Relaxed structures: LaZn3Al

In LaZn3Al, every Zn atom was replaced by Ga or Hg. Each began in the structure of LaZn3Al, and the atoms and the lattice relaxed within its symmetry.

LaZn3Al (I4mm), relaxed in GAM (VASP):
{"group": "I4mm", "cell": {"a": 4.348, "c": 10.709}, "sites": [["Al", "2a", 0, 0, 0.3848], ["La", "2a", 0, 0, 0.9981], ["Zn", "2a", 0, 0, 0.6182], ["Zn", "4b", 0, 0.5, 0.2525]]}

LaZn3Al (I4mm), relaxed in WC (GPAW):
{"group": "I4mm", "cell": {"a": 4.314, "c": 10.349}, "sites": [["Al", "2a", 0, 0, 0.3827], ["La", "2a", 0, 0, 0.001], ["Zn", "2a", 0, 0, 0.6232], ["Zn", "4b", 0, 0.5, 0.2496]]}

LaZn3Al (I4mm), relaxed in r2SCAN+SOC (our DFT code):
{"group": "I4mm", "cell": {"a": 4.345, "c": 10.448}, "sites": [["Al", "2a", 0, 0, 0.3819], ["La", "2a", 0, 0, 0.0013], ["Zn", "2a", 0, 0, 0.6229], ["Zn", "4b", 0, 0.5, 0.2501]]}

LaZn3Al (I4mm), relaxed in rMS-RPBEl (VASP):
{"group": "I4mm", "cell": {"a": 4.358, "c": 10.493}, "sites": [["Al", "2a", 0, 0, 0.3828], ["La", "2a", 0, 0, 0.0005], ["Zn", "2a", 0, 0, 0.6228], ["Zn", "4b", 0, 0.5, 0.2501]]}

LaGa3Al (I4mm), relaxed in r2SCAN+SOC (our DFT code):
{"group": "I4mm", "cell": {"a": 4.517, "c": 10.142}, "sites": [["Al", "2a", 0, 0, 0.3758], ["Ga", "2a", 0, 0, 0.6221], ["Ga", "4b", 0, 0.5, 0.2515], ["La", "2a", 0, 0, 0.0053]]}

LaGa3Al (I4mm), relaxed in HSE06 (our DFT code):
{"group": "I4mm", "cell": {"a": 4.492, "c": 10.308}, "sites": [["Al", "2a", 0, 0, 0.3778], ["Ga", "2a", 0, 0, 0.6203], ["Ga", "4b", 0, 0.5, 0.2515], ["La", "2a", 0, 0, 0.0049]]}

LaGa3Al (I4mm), relaxed in LDA (CP2K):
{"group": "I4mm", "cell": {"a": 4.444, "c": 9.98}, "sites": [["Al", "2a", 0, 0, 0.3761], ["Ga", "2a", 0, 0, 0.6219], ["Ga", "4b", 0, 0.5, 0.2516], ["La", "2a", 0, 0, 0.005]]}

LaHg3Al (I4mm), relaxed in PBEsol (our DFT code):
{"group": "I4mm", "cell": {"a": 4.575, "c": 11.181}, "sites": [["Al", "2a", 0, 0, 0.3807], ["Hg", "2a", 0, 0, 0.605], ["Hg", "4b", 0, 0.5, 0.2607], ["La", "2a", 0, 0, 0.9991]]}

LaHg3Al (I4mm), relaxed in WC (GPAW):
{"group": "I4mm", "cell": {"a": 4.588, "c": 11.257}, "sites": [["Al", "2a", 0, 0, 0.3811], ["Hg", "2a", 0, 0, 0.6047], ["Hg", "4b", 0, 0.5, 0.2608], ["La", "2a", 0, 0, 0.9989]]}

LaHg3Al (I4mm), relaxed in r2SCAN+SOC (our DFT code):
{"group": "I4mm", "cell": {"a": 4.623, "c": 11.147}, "sites": [["Al", "2a", 0, 0, 0.3784], ["Hg", "2a", 0, 0, 0.6043], ["Hg", "4b", 0, 0.5, 0.2614], ["La", "2a", 0, 0, 0.0008]]}

LaHg3Al (I4mm), relaxed in rMS-RPBEl (VASP):
{"group": "I4mm", "cell": {"a": 4.634, "c": 11.242}, "sites": [["Al", "2a", 0, 0, 0.379], ["Hg", "2a", 0, 0, 0.6042], ["Hg", "4b", 0, 0.5, 0.2613], ["La", "2a", 0, 0, 0.0004]]}

LaHg3Al (I4mm), relaxed in HSE06 (our DFT code):
{"group": "I4mm", "cell": {"a": 4.618, "c": 11.336}, "sites": [["Al", "2a", 0, 0, 0.3811], ["Hg", "2a", 0, 0, 0.6048], ["Hg", "4b", 0, 0.5, 0.2612], ["La", "2a", 0, 0, 0.9979]]}

LaHg3Al (I4mm), relaxed in LDA (CP2K):
{"group": "I4mm", "cell": {"a": 4.539, "c": 11.089}, "sites": [["Al", "2a", 0, 0, 0.3802], ["Hg", "2a", 0, 0, 0.6044], ["Hg", "4b", 0, 0.5, 0.2609], ["La", "2a", 0, 0, 0.9999]]}

LaHg3Al (I4mm), held on the lattice of LaZn3Al, relaxed in r2SCAN (our DFT code):
{"group": "I4mm", "cell": {"a": 4.345, "c": 10.451}, "sites": [["Al", "2a", 0, 0, 0.3792], ["Hg", "2a", 0, 0, 0.6036], ["Hg", "4b", 0, 0.5, 0.2611], ["La", "2a", 0, 0, 0.0012]]}

LaHg3Al (I4mm), held on the lattice of LaZn3Al, relaxed in PBEsol (our DFT code):
{"group": "I4mm", "cell": {"a": 4.306, "c": 10.35}, "sites": [["Al", "2a", 0, 0, 0.3798], ["Hg", "2a", 0, 0, 0.604], ["Hg", "4b", 0, 0.5, 0.2608], ["La", "2a", 0, 0, 0.0008]]}

LaHg3Al (I4mm), held on the lattice of LaZn3Al, relaxed in r2SCAN+SOC (our DFT code):
{"group": "I4mm", "cell": {"a": 4.344, "c": 10.45}, "sites": [["Al", "2a", 0, 0, 0.379], ["Hg", "2a", 0, 0, 0.6035], ["Hg", "4b", 0, 0.5, 0.2612], ["La", "2a", 0, 0, 0.0013]]}

LaHg3Al (I4mm), held on the lattice of LaZn3Al, relaxed in HSE06 (our DFT code):
{"group": "I4mm", "cell": {"a": 4.365, "c": 10.607}, "sites": [["Al", "2a", 0, 0, 0.3807], ["Hg", "2a", 0, 0, 0.6041], ["Hg", "4b", 0, 0.5, 0.2608], ["La", "2a", 0, 0, 0.9999]]}

LaHg3Al (I4mm), held on the lattice of LaZn3Al, relaxed in LDA (CP2K):
{"group": "I4mm", "cell": {"a": 4.271, "c": 10.221}, "sites": [["Al", "2a", 0, 0, 0.3789], ["Hg", "2a", 0, 0, 0.6032], ["Hg", "4b", 0, 0.5, 0.2614], ["La", "2a", 0, 0, 0.0013]]}
